Relaxed structures: BiAlO3

In BiAlO3, a fraction x of the Bi atoms was replaced by Lu. Every composition used one cell of 10 atoms with 2 of these sites, and the atoms and the lattice relaxed.

BiAlO3 (R3c), relaxed in PBE (VASP):
{"group": "R3c", "cell": {"a": 5.422, "c": 13.463}, "sites": [["Al", "6a", 0, 0, 0.1478], ["Bi", "6a", 0, 0, 0.3738], ["O", "18b", 0.0104, 0.4604, 0.9095]]}

BiAlO3 (R3c), relaxed in PBEsol (CP2K):
{"group": "R3c", "cell": {"a": 5.409, "c": 13.332}, "sites": [["Al", "6a", 0, 0, 0.1484], ["Bi", "6a", 0, 0, 0.3789], ["O", "18b", 0.0089, 0.4602, 0.9076]]}

LuBiAl2O6 (R3), relaxed in PBEsol (CP2K):
{"group": "R3", "cell": {"a": 5.316, "c": 13.094}, "sites": [["Al", "3a", 0, 0, 0.1493], ["Al", "3a", 0, 0, 0.6483], ["Bi", "3a", 0, 0, 0.3864], ["Lu", "3a", 0, 0, 0.877], ["O", "9b", 0.006, 0.4176, 0.9055], ["O", "9b", 0.0105, 0.5614, 0.4075]]}

LuAlO3 (R3c), relaxed in PBE (VASP):
{"group": "R3c", "cell": {"a": 5.267, "c": 12.978}, "sites": [["Al", "6a", 0, 0, 0.1488], ["Lu", "6a", 0, 0, 0.381], ["O", "18b", 0.0083, 0.4188, 0.9068]]}

LuAlO3 (R3c), relaxed in PBEsol (CP2K):
{"group": "R3c", "cell": {"a": 5.224, "c": 12.83}, "sites": [["Al", "6a", 0, 0, 0.1488], ["Lu", "6a", 0, 0, 0.3813], ["O", "18b", 0.0091, 0.4168, 0.9066]]}
